Orthorhombic RbO4Br from first principles

The starting structure is a calculated one from the Materials Cloud three-dimensional crystals database, as copied in the data set Massive Atomic Diversity.

The geometry is from HSE06 (our DFT code, 420 eV cutoff) under symmetry constraints. Single-point runs followed with SCAN (VASP). Values from r2SCAN (our DFT code) and the machine-learned potential MACE-MPA-0 follow a separate relaxation.

Computing times, on virtual CPUs of a shared AMD EPYC server
Method | k-points | One run
HSE06 (our DFT code) | 2×3×3 | 68 s on 2 CPUs
r2SCAN (our DFT code) | 2×3×3 | 54 s on 1 CPU
SCAN (VASP) | 2×3×3 | not given
MGGAC (VASP) | 2×3×3 | not given
N12-SX (VASP) | 1×2×2 | not given
MACE-MPA-0 | n/a | under 1 s on 1 CPU
One run is the wall time to compute the 24-atom cell from scratch, at fixed geometry with those k-points, plus any analysis of its bands, orbitals and charges, which differs between methods.

The formation energy's elemental references include the Br2 molecule.

{"space_group": "Pnma (No. 62)", "abc_angstrom": [9.464, 6.21, 7.854], "angles": [90, 90, 90], "sites": [["O", "4c", 0.1987, 0.25, 0.5504], ["O", "4c", 0.079, 0.75, 0.4151], ["O", "8d", 0.0804, 0.0393, 0.8028], ["Br", "4c", 0.0695, 0.25, 0.6834], ["Rb", "4c", 0.1789, 0.25, 0.1606]]}

Br has 4 O at 1.60 to 1.61 Å.

Property | HSE06 | r2SCAN | MACE-MPA-0 | SCAN
Band gap (eV) | 5.94 | 4.32 | n/a | 4.30
Formation energy (eV/atom) | −0.347 | −0.461 | −0.601 | n/a
Volume per atom (Å³) | 19.23 | 18.09 | 19.90 | n/a
Harmonic-mean electron mass (m_e) | n/a | 0.789 | n/a | 0.786
Highest TO phonon at Γ (cm⁻¹) | n/a | n/a | 866 | n/a

In HSE06 the gap is nearly direct.

At 0 K, PBEsol in our DFT code finds no imaginary vibration at the zone centre, though MACE-MPA-0 finds it unstable, with imaginary vibration at the zone centre (down to 36i cm⁻¹).